Trigonal Ga5P2BiSb2 from first principles

This crystal was derived from B5P2AsSb2 (R3m; itself made from BP by substitution) by rearranging the P and As atoms into a pattern of space group R3m, then replacing As by Bi, then replacing B by Ga.

The geometry is from r2SCAN (VASP, 520 eV cutoff) under symmetry constraints. Values from PBEsol (VASP) and the machine-learned potential SevenNet-0 follow a separate relaxation.

Computing times, on virtual CPUs of a shared Intel Xeon server
Method | k-points | One run
r2SCAN (VASP) | 8×8×8 | 3.2 min on 8 CPUs
PBEsol (VASP) | 8×8×8 | 2.6 min on 4 CPUs
HSE06 (VASP) | 4×4×4 | 36 min on 16 CPUs
SevenNet-0 | n/a | under 1 s on 1 CPU
One run is the wall time to compute the 10-atom cell from scratch, at fixed geometry with those k-points, plus any analysis of its bands, orbitals and charges, which differs between methods.

The formation energy's elemental references include orthorhombic P.

data_Ga5P2BiSb2
_symmetry_space_group_name_H-M 'R3m'
_symmetry_Int_Tables_number 160
_cell_length_a 4.178
_cell_length_b 4.178
_cell_length_c 51.343
_cell_angle_alpha 90
_cell_angle_beta 90
_cell_angle_gamma 120
loop_
_atom_site_label
_atom_site_fract_x
_atom_site_fract_y
_atom_site_fract_z
Ga1 0 0 0.0036
Ga2 0 0 0.4074
Ga3 0 0 0.8
Ga4 0 0 0.1924
Ga5 0 0 0.5958
Bi1 0 0 0.9505
P1 0 0 0.7537
P2 0 0 0.1465
Sb1 0 0 0.5447
Sb2 0 0 0.3555

Property | r2SCAN | PBEsol | SevenNet-0
Formation energy (eV/atom) | −0.206 | −0.110 | −0.158
Volume per atom (Å³) | 25.87 | 25.62 | 26.57
Bulk modulus (GPa) | n/a | n/a | 44

It has no band gap in r2SCAN.

At 0 K, SevenNet-0 finds no imaginary vibration in a supercell of 40 atoms.